Relaxed structures: HfTiS6

Biaxial strain was applied to a sheet of HfTiS6 in its plane. Positive strain is tensile. Only the atoms relaxed in the strained cells.

A sheet of HfTiS6, relaxed in PBEsol (GPAW):
8
Lattice="3.4763 0 0 0 4.9716 0 0 0 18.8168" pbc="T T F"
S 0 0.753 6.529
S 0 2.804 6.529
Ti 1.738 1.779 7.988
S 1.738 4.264 8.837
S 0 1.779 9.757
Hf 0 4.264 10.703
S 1.738 0.343 12.274
S 1.738 3.214 12.274

A sheet of HfTiS6, -2% biaxial strain in its plane, relaxed in PBEsol (GPAW):
8
Lattice="3.4069 0 0 0 4.8719 0 0 0 18.8168" pbc="T T F"
S 0 0.717 6.49
S 0 2.769 6.49
Ti 1.703 1.743 7.964
S 1.703 4.179 8.835
S 0 1.743 9.753
Hf 0 4.179 10.726
S 1.703 0.36 12.317
S 1.703 3.126 12.317

A sheet of HfTiS6, -1% biaxial strain in its plane, relaxed in PBEsol (GPAW):
8
Lattice="3.4417 0 0 0 4.9217 0 0 0 18.8168" pbc="T T F"
S 0 0.735 6.51
S 0 2.787 6.51
Ti 1.721 1.761 7.976
S 1.721 4.222 8.836
S 0 1.761 9.755
Hf 0 4.222 10.714
S 1.721 0.351 12.296
S 1.721 3.17 12.296

A sheet of HfTiS6, +1% biaxial strain in its plane, relaxed in PBEsol (GPAW):
8
Lattice="3.5112 0 0 0 5.0211 0 0 0 18.8168" pbc="T T F"
S 0 0.772 6.548
S 0 2.821 6.548
Ti 1.756 1.796 7.999
S 1.756 4.307 8.839
S 0 1.796 9.759
Hf 0 4.307 10.692
S 1.756 0.335 12.254
S 1.756 3.257 12.254

A sheet of HfTiS6, +2% biaxial strain in its plane, relaxed in PBEsol (GPAW):
8
Lattice="3.546 0 0 0 5.0708 0 0 0 18.8168" pbc="T T F"
S 0 0.79 6.567
S 0 2.838 6.567
Ti 1.773 1.814 8.011
S 1.773 4.35 8.84
S 0 1.814 9.761
Hf 0 4.35 10.681
S 1.773 0.327 12.233
S 1.773 3.301 12.233
